Relaxed structures: MgPb4Se5

In MgPb4Se5, every Pb atom was replaced by Ge or Sn. Each began in the structure of MgPb4Se5, and the atoms and the lattice relaxed within its symmetry.

MgGe4Se5 (C2/m), unstable to distortion according to a learned potential, relaxed in PBEsol:
{"group": "C2/m", "cell": {"a": 13.01, "b": 3.935, "c": 9.611, "beta": 119.37}, "sites": [["Ge", "4i", 0.0965, 0.5, 0.8951], ["Ge", "4i", 0.2029, 0, 0.2992], ["Mg", "2c", 0, 0, 0.5], ["Se", "2a", 0, 0, 0], ["Se", "4i", 0.0976, 0.5, 0.4021], ["Se", "4i", 0.1983, 0, 0.7969]]}

MgGe4Se5 (C2/m), unstable to distortion according to a learned potential, relaxed in r2SCAN:
{"group": "C2/m", "cell": {"a": 13.164, "b": 3.971, "c": 9.719, "beta": 119.43}, "sites": [["Ge", "4i", 0.0922, 0.5, 0.8889], ["Ge", "4i", 0.2052, 0, 0.2977], ["Mg", "2c", 0, 0, 0.5], ["Se", "2a", 0, 0, 0], ["Se", "4i", 0.0958, 0.5, 0.4016], ["Se", "4i", 0.1964, 0, 0.7932]]}

MgSn4Se5 (C2/m), held on the lattice of MgPb4Se5, relaxed in HSE06:
{"group": "C2/m", "cell": {"a": 14.207, "b": 4.265, "c": 10.518, "beta": 119.7}, "sites": [["Mg", "2c", 0, 0, 0.5], ["Se", "2a", 0, 0, 0], ["Se", "4i", 0.0879, 0.5, 0.4049], ["Se", "4i", 0.1861, 0, 0.7722], ["Sn", "4i", 0.0885, 0.5, 0.8808], ["Sn", "4i", 0.2091, 0, 0.3025]]}

MgSn4Se5 (C2/m), held on the lattice of MgPb4Se5, relaxed in PBEsol:
{"group": "C2/m", "cell": {"a": 14.057, "b": 4.224, "c": 10.398, "beta": 119.66}, "sites": [["Mg", "2c", 0, 0, 0.5], ["Se", "2a", 0, 0, 0], ["Se", "4i", 0.0891, 0.5, 0.4059], ["Se", "4i", 0.1908, 0, 0.7805], ["Sn", "4i", 0.0947, 0.5, 0.889], ["Sn", "4i", 0.2045, 0, 0.3031]]}

MgSn4Se5 (C2/m), held on the lattice of MgPb4Se5, relaxed in r2SCAN:
{"group": "C2/m", "cell": {"a": 14.231, "b": 4.266, "c": 10.533, "beta": 119.75}, "sites": [["Mg", "2c", 0, 0, 0.5], ["Se", "2a", 0, 0, 0], ["Se", "4i", 0.0877, 0.5, 0.405], ["Se", "4i", 0.1858, 0, 0.7718], ["Sn", "4i", 0.0882, 0.5, 0.8806], ["Sn", "4i", 0.2094, 0, 0.3023]]}
